Crystal record: Sr2CoCu (P63/mmc)

Sr2CoCu was modelled from Sr2NiCu (P63/mmc) by replacing Ni by Co.

Method
Structure relaxed by PBEsol in a DFT program. Relaxed separately: the machine-learned potential PET-OMat-S and r2SCAN.

Computing times, on virtual CPUs of a shared Intel Xeon server
Method | k-points | One run
PBEsol | 11×11×3 | 2 min on 1 CPU
r2SCAN | 11×11×3 | 3.1 min on 1 CPU
PET-OMat-S | n/a | under 1 s on 1 CPU
PBEsol+DMFT (w2dynamics) | 10×10×2 | not given
One run is the wall time to compute the 8-atom cell from scratch, at fixed geometry with those k-points, plus any analysis of its bands, orbitals and charges, which differs between methods. DMFT's k-points and times are for primitive cells, which can have fewer atoms, and one run covers its bands and all the iterations of its loop.

The density of states is a broadened average over interpolated bands, and can be 20% or more from the value at the Fermi level itself. The spins were started parallel, and another order may lie lower. A review of the runs doubts the highest phonon at Γ from r2SCAN, as the run may have ended in a false, metastable or unconverged electronic or spin state.

Structure
The crystal is hexagonal (P63/mmc). Its primitive cell in JSON:
{"lattice_angstrom": [[4.085, 0.0, 0.0], [-2.0425, 3.5377, 0.0], [0.0, 0.0, 15.6331]], "species": ["Co", "Co", "Cu", "Cu", "Sr", "Sr", "Sr", "Sr"], "fractional": [[0.0, 0.0, 0.25], [0.0, 0.0, 0.75], [0.3333, 0.6667, 0.25], [0.6667, 0.3333, 0.75], [0.3333, 0.6667, 0.6235], [0.6667, 0.3333, 0.3765], [0.6667, 0.3333, 0.1235], [0.3333, 0.6667, 0.8765]]}

Stability
At 0 K, PBEsol finds no imaginary vibration at the zone centre, though r2SCAN finds it unstable, with imaginary vibration at the zone centre (down to 368i cm⁻¹). In PBEsol it is unstable against its elements.

Properties
Formation energy (eV/atom): PBEsol gives 0.153, PET-OMat-S gives 0.116
Spin moment per atom (μB): PBEsol gives 0.05, r2SCAN gives 0.31
Volume per atom (Å³): PBEsol gives 28.24, PET-OMat-S gives 29.25
Bulk modulus (GPa): PBEsol gives 27, PET-OMat-S gives 29
Density of states at E_F (states/eV per atom): PBEsol gives 0.79, r2SCAN gives 0.87
Shear modulus (GPa): PBEsol gives 12, PET-OMat-S gives 14
Highest phonon at Γ (cm⁻¹): PBEsol gives 241, PET-OMat-S gives 221

It has no band gap in PBEsol. Dynamical mean-field theory (PBEsol+DMFT in w2dynamics; U = 7.3 eV and J = 0.88 eV on Co d) describes the paramagnet at 600 K. Such results depend on U and J. The paramagnet is a Fermi liquid. It has a mass enhancement of 1.6 and no large unscreened d moment.